Magnetic moments of Rh2Co2Pb5 (Fmmm)

The starting structure is that of Rh4Pb5 (Fmmm), with the Rh on one of its sites replaced by Co.

VASP relaxed the atoms and the lattice in PBE, with PBE PAW potentials (Co, Rh_pv, Pb_d), a 520 eV cutoff, Gaussian smearing of 0.1 eV and 5×5×5 k-points along the computed cell's own vectors. The spins are collinear and spin–orbit coupling is left out, so no moment has an orbital part. An atom's moment is the part within a sphere round it, so the atoms' moments needn't add up to the cell's.

Computing times, on virtual CPUs of a shared server
Method | k-points | Work | Runs | Total CPU time
PBE (VASP) | 5×5×5 | 1 cell of 18 atoms, relaxed | 4 | 9.1 h
A total includes any relaxation, mostly from another method's geometry, and further runs for band edges, spin states, other properties or references, whose cells and meshes can differ.

The PBE formation energy is against the pure elements, each relaxed by the same method, and has no fitted corrections. In a test on known compounds, such values lay typically 0.05 eV per atom from measured enthalpies, and over 0.18 in one case of ten.

The crystal is orthorhombic (Fmmm). Its 18-atom cell in fractional coordinates:
a, b, c = 5.637, 5.637, 13.74 Å; α, β, γ = 96°, 84°, 60.61°
Co 0.5808 0.9192 0.8384
Co 0.4192 0.0808 0.1616
Co 0.0808 0.4192 0.8384
Co 0.9192 0.5808 0.1616
Rh 0.0814 0.9186 0.8373
Rh 0.9186 0.0814 0.1627
Rh 0.75 0.75 0.5
Rh 0.25 0.25 0.5
Pb 0.1738 0.1738 0
Pb 0.0077 0.3339 0.3262
Pb 0.5856 0.4144 0.8288
Pb 0.8262 0.8262 0
Pb 0.4144 0.5856 0.1712
Pb 0.3339 0.0077 0.6738
Pb 0.6661 0.9923 0.3262
Pb 0.9923 0.6661 0.6738
Pb 0.7143 0.2857 0.5714
Pb 0.2857 0.7143 0.4286

Spin moments in μB, in the same order of atoms:
PBE: 0.00 0.00 0.00 0.00 0.00 0.00 0.00 0.00 0.00 0.00 0.00 0.00 0.00 0.00 0.00 0.00 0.00 0.00

Property | Method and value
Net spin moment of the 18-atom cell | PBE gives 0.00 μB
Formation energy | PBE gives 0.134 eV/atom
Volume | PBE gives 20.68 Å³ per atom

In PBE the state given has no atom with a moment of 0.1 μB or more, and no gap or one of under 0.1 eV. Its spins started with sizes of 2.5 μB on Co. The crystal was first relaxed from a start with parallel spins, and two other patterns of signs were then tried at that geometry. Both ended with much the same moments as the first. An order that wasn't tried may lie lower. The relaxation kept the symmetry of the atoms and their starting spins. Any distortions of under 0.02 Å were then averaged out.

As the formation energy is positive, the crystal is unstable against its elements in this method.